Relaxed structures: W2S3Se

In W2S3Se, one S atom in 18 (site 3 of 3) was replaced by Cl, As or Sb. All runs used one cell of 36 atoms, in which the atoms and the lattice relaxed.

Cl substituting for S (site 3 of 3) in W2S3Se (P-6m2), 1 in 18, relaxed in PBE+D3(BJ) (VASP):
{"group": "P31m", "cell": {"a": 5.513, "c": 24.582}, "sites": [["Cl", "1a", 0, 0, 0.4336], ["S", "1a", 0, 0, 0.5623], ["S", "2b", "1/3", "2/3", 0.4361], ["S", "2b", "1/3", "2/3", 0.5652], ["S", "3c", 0, 0.6663, 0.3178], ["S", "3c", 0, 0.6666, 0.8095], ["S", "3c", 0, 0.6668, 0.1904], ["S", "3c", 0, 0.667, 0.6821], ["Se", "1a", 0, 0, 0.0701], ["Se", "1a", 0, 0, 0.9298], ["Se", "2b", "1/3", "2/3", 0.0701], ["Se", "2b", "1/3", "2/3", 0.9298], ["W", "1a", 0, 0, 0.2541], ["W", "1a", 0, 0, 0.7458], ["W", "2b", "1/3", "2/3", 0.2541], ["W", "2b", "1/3", "2/3", 0.7458], ["W", "3c", 0, 0.6574, 0.5008], ["W", "3c", 0, 0.6668, 0]]}

As substituting for S (site 3 of 3) in W2S3Se (P-6m2), 1 in 18, spin-polarized, relaxed in PBE+D3(BJ) (VASP):
{"group": "P31m", "cell": {"a": 5.529, "c": 24.469}, "sites": [["As", "1a", 0, 0, 0.4295], ["S", "1a", 0, 0, 0.5632], ["S", "2b", "1/3", "2/3", 0.4372], ["S", "2b", "1/3", "2/3", 0.5647], ["S", "3c", 0, 0.6663, 0.1912], ["S", "3c", 0, 0.6666, 0.809], ["S", "3c", 0, 0.6668, 0.6815], ["S", "3c", 0, 0.6676, 0.3188], ["Se", "1a", 0, 0, 0.0702], ["Se", "1a", 0, 0, 0.9296], ["Se", "2b", "1/3", "2/3", 0.0702], ["Se", "2b", "1/3", "2/3", 0.9296], ["W", "1a", 0, 0, 0.2549], ["W", "1a", 0, 0, 0.7453], ["W", "2b", "1/3", "2/3", 0.2551], ["W", "2b", "1/3", "2/3", 0.7452], ["W", "3c", 0, 0.6645, 0.5006], ["W", "3c", 0, 0.6667, 0.9999]]}

Sb substituting for S (site 3 of 3) in W2S3Se (P-6m2), 1 in 18, spin-polarized, relaxed in PBE+D3(BJ) (VASP):
{"group": "P31m", "cell": {"a": 5.531, "c": 24.802}, "sites": [["S", "1a", 0, 0, 0.5667], ["S", "2b", "1/3", "2/3", 0.4431], ["S", "2b", "1/3", "2/3", 0.5695], ["S", "3c", 0, 0.6658, 0.3133], ["S", "3c", 0, 0.6666, 0.8101], ["S", "3c", 0, 0.667, 0.1873], ["S", "3c", 0, 0.667, 0.6843], ["Sb", "1a", 0, 0, 0.4241], ["Se", "1a", 0, 0, 0.068], ["Se", "1a", 0, 0, 0.9293], ["Se", "2b", "1/3", "2/3", 0.0681], ["Se", "2b", "1/3", "2/3", 0.9293], ["W", "1a", 0, 0, 0.2505], ["W", "1a", 0, 0, 0.7473], ["W", "2b", "1/3", "2/3", 0.2501], ["W", "2b", "1/3", "2/3", 0.7472], ["W", "3c", 0, 0.6622, 0.5061], ["W", "3c", 0, 0.6667, 0.9987]]}
